Relaxed structures: MoSSe

One point defect at a time was put into MoSSe: S vacancy; Se vacancy; Mo vacancy (next to 6 Se). The perfect cell has 24 atoms. Its lattice was held, and the atoms relaxed.

MoSSe (P-6m2), relaxed in r2SCAN+D3(BJ):
{"group": "P-6m2", "cell": {"a": 3.232, "c": 12.684}, "sites": [["Mo", "1a", 0, 0, 0], ["Mo", "1d", "1/3", "2/3", 0.5], ["S", "2h", "1/3", "2/3", 0.121], ["Se", "2g", 0, 0, 0.3676]]}

A neutral S vacancy in MoSSe (P-6m2), 24-atom cell, relaxed in r2SCAN+D3(BJ):
{"group": "P3m1", "cell": {"a": 6.465, "c": 12.684}, "sites": [["Mo", "1a", 0, 0, 0.5009], ["Mo", "1b", "1/3", "2/3", 0.9999], ["Mo", "3d", 0.3314, 0.1657, 0.9991], ["Mo", "3d", 0.5001, 0.0001, 0.5012], ["S", "1a", 0, 0, 0.1165], ["S", "3d", 0.0028, 0.5014, 0.879], ["S", "3d", 0.503, 0.0059, 0.1203], ["Se", "1b", "1/3", "2/3", 0.3687], ["Se", "1b", "1/3", "2/3", 0.6335], ["Se", "3d", 0.3328, 0.1664, 0.6336], ["Se", "3d", 0.3334, 0.1667, 0.3685]]}

A neutral Se vacancy in MoSSe (P-6m2), 24-atom cell, relaxed in r2SCAN+D3(BJ):
{"group": "P3m1", "cell": {"a": 6.465, "c": 12.684}, "sites": [["Mo", "1a", 0, 0, 0.4985], ["Mo", "1b", "1/3", "2/3", 0.0009], ["Mo", "3d", 0.0109, 0.5055, 0.4997], ["Mo", "3d", 0.3333, 0.1667, 0.0013], ["S", "1a", 0, 0, 0.1223], ["S", "1a", 0, 0, 0.8803], ["S", "3d", 0.0007, 0.5003, 0.1222], ["S", "3d", 0.5002, 0.0003, 0.8802], ["Se", "1b", "1/3", "2/3", 0.634], ["Se", "3d", 0.3325, 0.1662, 0.367], ["Se", "3d", 0.339, 0.1695, 0.6298]]}

A neutral Se vacancy in MoSSe (P-6m2), 24-atom cell, relaxed in PBE+D3(BJ):
{"group": "P3m1", "cell": {"a": 6.421, "c": 12.41}, "sites": [["Mo", "1a", 0, 0, 0.0005], ["Mo", "1c", "2/3", "1/3", 0.4986], ["Mo", "3d", 0, 0.5, 0.0009], ["Mo", "3d", 0.161, 0.322, 0.4997], ["S", "1c", "2/3", "1/3", 0.1256], ["S", "1c", "2/3", "1/3", 0.8763], ["S", "3d", 0.1663, 0.3325, 0.1254], ["S", "3d", 0.1669, 0.3337, 0.8762], ["Se", "1a", 0, 0, 0.6388], ["Se", "3d", 0.0057, 0.5028, 0.634], ["Se", "3d", 0.5003, 0.0005, 0.3628]]}

A neutral Mo vacancy (next to 6 Se) in MoSSe (P-6m2), 24-atom cell, relaxed in r2SCAN+D3(BJ):
{"group": "P-6m2", "cell": {"a": 6.465, "c": 12.684}, "sites": [["Mo", "1c", "1/3", "2/3", 0], ["Mo", "3j", "1/3", "1/6", 0], ["Mo", "3k", 0.0036, 0.5018, 0.5], ["S", "2g", 0, 0, 0.1209], ["S", "6n", 0.5001, 0.0001, 0.121], ["Se", "2h", "1/3", "2/3", 0.3669], ["Se", "6n", 0.3234, 0.1617, 0.3706]]}

A neutral Mo vacancy (next to 6 Se) in MoSSe (P-6m2), 24-atom cell, relaxed in PBE+D3(BJ):
{"group": "P-6m2", "cell": {"a": 6.421, "c": 12.41}, "sites": [["Mo", "1c", "1/3", "2/3", 0], ["Mo", "3j", 0.3334, 0.1667, 0], ["Mo", "3k", 0.0054, 0.5027, 0.5], ["S", "2g", 0, 0, 0.1244], ["S", "6n", 0.5001, 0.0002, 0.1247], ["Se", "2h", "1/3", "2/3", 0.3618], ["Se", "6n", 0.3195, 0.1597, 0.3671]]}
